Relaxed structures: TaNbAl6

One point defect at a time was put into TaNbAl6: Ta-on-Al antisite (next to 8 Al, 1 Nb and 3 Ta); Al vacancy (next to 8 Al, 3 Nb and 1 Ta); Nb-on-Al antisite (next to 8 Al, 3 Nb and 1 Ta). The perfect cell has 24 atoms. Its lattice was held, and the atoms relaxed.

A neutral Ta-on-Al antisite (next to 8 Al, 1 Nb and 3 Ta) in TaNbAl6 (C2/m), 24-atom cell, relaxed in PBE (VASP):
24
Lattice="4.7112 -5.7817 -0.0066 -4.7112 -5.7817 0.0066 3.1434 0 -7.0385" pbc="T T T"
Nb 3.13 -7.714 -7.029
Nb 3.13 -3.849 -7.029
Al 0.399 -7.695 -6.176
Al 5.071 -5.782 -6.166
Al 0.399 -3.869 -6.176
Al 2.361 -9.63 -5.288
Al 2.381 -5.782 -5.28
Al 2.361 -1.934 -5.288
Al 4.339 -7.752 -4.422
Al -0.414 -5.782 -4.399
Al 4.339 -3.811 -4.422
Ta 1.609 -7.69 -3.517
Ta 6.263 -5.782 -3.536
Ta 1.609 -3.873 -3.517
Ta 3.537 -5.782 -2.652
Al -1.168 -7.693 -2.612
Al -1.168 -3.871 -2.612
Al 0.755 -9.636 -1.765
Al 0.755 -1.928 -1.765
Al 0.825 -5.782 -1.735
Al 2.73 -7.734 -0.862
Al -1.944 -5.782 -0.871
Al 2.73 -3.83 -0.862
Nb 4.687 -5.782 -0.012

A neutral Al vacancy (next to 8 Al, 3 Nb and 1 Ta) in TaNbAl6 (C2/m), 24-atom cell, relaxed in PBE (VASP):
23
Lattice="4.7112 -5.7817 -0.0066 -4.7112 -5.7817 0.0066 3.1434 0 -7.0385" pbc="T T T"
Nb 3.189 -7.762 -7.032
Nb 7.804 -5.782 -7.026
Nb 3.189 -3.801 -7.032
Al 0.437 -7.622 -6.233
Al 5.091 -5.782 -6.152
Al 0.437 -3.941 -6.233
Al 2.318 -5.782 -5.372
Al 2.352 -9.626 -5.275
Al 2.352 -1.938 -5.275
Al 4.317 -7.767 -4.393
Al -0.399 -5.782 -4.393
Al 4.317 -3.797 -4.393
Ta 6.258 -5.782 -3.575
Ta 1.568 -7.695 -3.509
Ta 1.568 -3.869 -3.509
Al 3.521 -5.782 -2.671
Al -1.208 -7.617 -2.55
Al -1.208 -3.946 -2.55
Al 0.853 -9.701 -1.737
Al 0.7 -5.782 -1.724
Al 0.853 -1.862 -1.737
Al 2.756 -7.714 -0.891
Al 2.756 -3.849 -0.891

A neutral Nb-on-Al antisite (next to 8 Al, 3 Nb and 1 Ta) in TaNbAl6 (C2/m), 24-atom cell, relaxed in PBE (VASP):
24
Lattice="4.7112 -5.7817 -0.0066 -4.7112 -5.7817 0.0066 3.1434 0 -7.0385" pbc="T T T"
Nb -1.549 -5.782 -7.016
Al 5.129 -5.782 -6.155
Al 0.383 -7.753 -6.133
Al 0.383 -3.811 -6.133
Al 2.356 -9.627 -5.28
Al 2.324 -5.782 -5.293
Al 2.356 -1.936 -5.28
Al 4.319 -7.698 -4.373
Al -0.351 -5.782 -4.386
Al 4.319 -3.865 -4.373
Ta 1.583 -7.712 -3.527
Ta -3.111 -5.782 -3.507
Ta 1.583 -3.851 -3.527
Al -1.162 -7.73 -2.66
Al 3.513 -5.782 -2.658
Al -1.162 -3.833 -2.66
Al 0.737 -5.782 -1.775
Al 0.821 -9.635 -1.747
Al 0.821 -1.928 -1.747
Al 2.738 -7.696 -0.913
Nb -1.982 -5.782 -0.876
Al 2.738 -3.867 -0.913
Nb -0.029 -7.695 0
Nb -0.029 -3.869 0
